Nb4CoP (P4/mcc)

The starting structure is Materials Project mp-21447.

VASP relaxed the atoms and the lattice in PBE, with PBE PAW potentials (P, Co, Nb_pv), a 520 eV cutoff, Gaussian smearing of 0.1 eV and 4×4×5 k-points along the computed cell's own vectors. The spins are collinear and spin–orbit coupling is left out, so no moment has an orbital part. An atom's moment is the part within a sphere round it, so the atoms' moments needn't add up to the cell's.

Computing times, on virtual CPUs of a shared server
Method | k-points | Work | Runs | Total CPU time
PBE (VASP) | 4×4×5 | 1 cell of 12 atoms, relaxed | 7 | 5.3 h
A total includes any relaxation, mostly from another method's geometry, and further runs for band edges, spin states, other properties or references, whose cells and meshes can differ.

The PBE formation energy is against the pure elements, each relaxed by the same method, and has no fitted corrections. In a test on known compounds, such values lay typically 0.05 eV per atom from measured enthalpies, and over 0.18 in one case of ten. It doesn't show whether the crystal is stable against other compounds.

The crystal is tetragonal (P4/mcc). Its 12-atom cell in fractional coordinates:
a, b, c = 6.145, 6.145, 5.037 Å; α, β, γ = 90°, 90°, 90°
P 0.5 0.5 0.75
P 0.5 0.5 0.25
Co 0 0 0.75
Co 0 0 0.25
Nb 0.3349 0.1588 0.5
Nb 0.6651 0.8412 0.5
Nb 0.1588 0.6651 0.5
Nb 0.8412 0.3349 0.5
Nb 0.3349 0.8412 0
Nb 0.8412 0.6651 0
Nb 0.1588 0.3349 0
Nb 0.6651 0.1588 0

Spin moments in μB, in the same order of atoms:
PBE: 0.00 0.00 0.00 0.00 0.00 0.00 0.00 0.00 0.00 0.00 0.00 0.00

Net spin moment of the 12-atom cell: PBE gives 0.00 μB
Formation energy: PBE gives −0.443 eV/atom
Volume: PBE gives 15.85 Å³ per atom

In PBE the state given has no atom with a moment of 0.1 μB or more, and no gap or one of under 0.1 eV. Its spins started with sizes of 2.5 μB on Co. The crystal was first relaxed from a start with parallel spins, and two other patterns of signs were then tried at that geometry. Both ended with much the same moments as the first. An order that wasn't tried may lie lower. The relaxation kept the symmetry of the atoms and their starting spins. Any distortions of under 0.02 Å were then averaged out.

The measured lattice constant a is 6.118 Å (Crystallography Open Database entry 1533943, 1977), while PBE gives 6.145 Å. The measured lattice constant c is 4.996 Å (Crystallography Open Database entry 1533943, 1977), while PBE gives 5.037 Å.